Relaxed structures: HfRuSi

In HfRuSi, every Hf atom was replaced by Ti or Nb. Each began in the structure of HfRuSi, and the atoms and the lattice relaxed within its symmetry.

HfRuSi (P-62m), unstable to distortion according to a learned potential, relaxed in r2SCAN (VASP):
{"group": "P-62m", "cell": {"a": 6.623, "c": 3.664}, "sites": [["Hf", "3f", 0, 0.4149, 0], ["Ru", "3g", 0, 0.7541, 0.5], ["Si", "1a", 0, 0, 0], ["Si", "2d", "1/3", "2/3", 0.5]]}

HfRuSi (P-62m), unstable to distortion according to a learned potential, relaxed in PBEsol (GPAW):
{"group": "P-62m", "cell": {"a": 6.601, "c": 3.659}, "sites": [["Hf", "3f", 0, 0.415, 0], ["Ru", "3g", 0, 0.7546, 0.5], ["Si", "1a", 0, 0, 0], ["Si", "2d", "1/3", "2/3", 0.5]]}

HfRuSi (P-62m), unstable to distortion according to a learned potential, relaxed in mBEEF (VASP):
{"group": "P-62m", "cell": {"a": 6.576, "c": 3.643}, "sites": [["Hf", "3f", 0, 0.4157, 0], ["Ru", "3g", 0, 0.7545, 0.5], ["Si", "1a", 0, 0, 0], ["Si", "2d", "1/3", "2/3", 0.5]]}

TiRuSi (P-62m), unstable to distortion according to a learned potential, relaxed in r2SCAN (VASP):
{"group": "P-62m", "cell": {"a": 6.458, "c": 3.539}, "sites": [["Ru", "3g", 0, 0.749, 0.5], ["Si", "1a", 0, 0, 0], ["Si", "2d", "1/3", "2/3", 0.5], ["Ti", "3f", 0, 0.416, 0]]}

TiRuSi (P-62m), unstable to distortion according to a learned potential, relaxed in PBEsol (GPAW):
{"group": "P-62m", "cell": {"a": 6.441, "c": 3.509}, "sites": [["Ru", "3g", 0, 0.749, 0.5], ["Si", "1a", 0, 0, 0], ["Si", "2d", "1/3", "2/3", 0.5], ["Ti", "3f", 0, 0.4147, 0]]}

TiRuSi (P-62m), unstable to distortion according to a learned potential, relaxed in mBEEF (VASP):
{"group": "P-62m", "cell": {"a": 6.41, "c": 3.533}, "sites": [["Ru", "3g", 0, 0.7495, 0.5], ["Si", "1a", 0, 0, 0], ["Si", "2d", "1/3", "2/3", 0.5], ["Ti", "3f", 0, 0.4188, 0]]}

NbRuSi (P-62m), relaxed in PBEsol (GPAW):
{"group": "P-62m", "cell": {"a": 6.354, "c": 3.734}, "sites": [["Nb", "3f", 0, 0.4196, 0], ["Ru", "3g", 0, 0.7536, 0.5], ["Si", "1a", 0, 0, 0], ["Si", "2d", "1/3", "2/3", 0.5]]}

NbRuSi (P-62m), relaxed in mBEEF (VASP):
{"group": "P-62m", "cell": {"a": 6.326, "c": 3.741}, "sites": [["Nb", "3f", 0, 0.4215, 0], ["Ru", "3g", 0, 0.7531, 0.5], ["Si", "1a", 0, 0, 0], ["Si", "2d", "1/3", "2/3", 0.5]]}

NbRuSi (P-62m), held on the lattice of HfRuSi, relaxed in r2SCAN (VASP):
{"group": "P-62m", "cell": {"a": 6.623, "c": 3.664}, "sites": [["Nb", "3f", 0, 0.4143, 0], ["Ru", "3g", 0, 0.7546, 0.5], ["Si", "1a", 0, 0, 0], ["Si", "2d", "1/3", "2/3", 0.5]]}

NbRuSi (P-62m), held on the lattice of HfRuSi, relaxed in PBEsol (GPAW):
{"group": "P-62m", "cell": {"a": 6.601, "c": 3.66}, "sites": [["Nb", "3f", 0, 0.4139, 0], ["Ru", "3g", 0, 0.7547, 0.5], ["Si", "1a", 0, 0, 0], ["Si", "2d", "1/3", "2/3", 0.5]]}

NbRuSi (P-62m), held on the lattice of HfRuSi, relaxed in mBEEF (VASP):
{"group": "P-62m", "cell": {"a": 6.577, "c": 3.643}, "sites": [["Nb", "3f", 0, 0.4146, 0], ["Ru", "3g", 0, 0.755, 0.5], ["Si", "1a", 0, 0, 0], ["Si", "2d", "1/3", "2/3", 0.5]]}
